Relaxed structures: WMoSi2C4

Biaxial strain was applied to WMoSi2C4 in the (0001) plane. Positive strain is tensile. Indices refer to the conventional cell of the ordered crystal (P3m1). The atoms and the rest of the lattice relaxed, so that the only stress is the imposed one.

WMoSi2C4 (P3m1), -1% biaxial strain in the (0001) plane, relaxed in PBEsol (GPAW):
{"group": "P3m1", "cell": {"a": 3.06, "c": 11.085}, "sites": [["C", "1a", 0, 0, 0.5286], ["C", "1a", 0, 0, 0.9825], ["C", "1b", "1/3", "2/3", 0.2572], ["C", "1c", "2/3", "1/3", 0.7534], ["Mo", "1b", "1/3", "2/3", 0.4339], ["Si", "1a", 0, 0, 0.6984], ["Si", "1c", "2/3", "1/3", 0.9265], ["W", "1a", 0, 0, 0.1717]]}

WMoSi2C4 (P3m1), -0.5% biaxial strain in the (0001) plane, relaxed in PBEsol (GPAW):
{"group": "P3m1", "cell": {"a": 3.076, "c": 11.052}, "sites": [["C", "1a", 0, 0, 0.5279], ["C", "1a", 0, 0, 0.9826], ["C", "1b", "1/3", "2/3", 0.2568], ["C", "1c", "2/3", "1/3", 0.7531], ["Mo", "1b", "1/3", "2/3", 0.434], ["Si", "1a", 0, 0, 0.6983], ["Si", "1c", "2/3", "1/3", 0.9268], ["W", "1a", 0, 0, 0.1724]]}

WMoSi2C4 (P3m1), +0.5% biaxial strain in the (0001) plane, relaxed in PBEsol (GPAW):
{"group": "P3m1", "cell": {"a": 3.107, "c": 10.985}, "sites": [["C", "1a", 0, 0, 0.5265], ["C", "1a", 0, 0, 0.9829], ["C", "1b", "1/3", "2/3", 0.2561], ["C", "1c", "2/3", "1/3", 0.7527], ["Mo", "1b", "1/3", "2/3", 0.4341], ["Si", "1a", 0, 0, 0.6983], ["Si", "1c", "2/3", "1/3", 0.9276], ["W", "1a", 0, 0, 0.1739]]}

WMoSi2C4 (P3m1), +1% biaxial strain in the (0001) plane, relaxed in PBEsol (GPAW):
{"group": "P3m1", "cell": {"a": 3.122, "c": 10.95}, "sites": [["C", "1a", 0, 0, 0.5258], ["C", "1a", 0, 0, 0.9831], ["C", "1b", "1/3", "2/3", 0.2556], ["C", "1c", "2/3", "1/3", 0.7526], ["Mo", "1b", "1/3", "2/3", 0.4341], ["Si", "1a", 0, 0, 0.6982], ["Si", "1c", "2/3", "1/3", 0.9279], ["W", "1a", 0, 0, 0.1746]]}

WMoSi2C4 (P3m1), +1% biaxial strain in the (0001) plane, other dimensions held, relaxed in PBEsol (GPAW):
{"group": "P3m1", "cell": {"a": 3.122, "c": 11.018}, "sites": [["C", "1a", 0, 0, 0.526], ["C", "1a", 0, 0, 0.9833], ["C", "1b", "1/3", "2/3", 0.2558], ["C", "1c", "2/3", "1/3", 0.7527], ["Mo", "1b", "1/3", "2/3", 0.4339], ["Si", "1a", 0, 0, 0.698], ["Si", "1c", "2/3", "1/3", 0.9278], ["W", "1a", 0, 0, 0.1744]]}
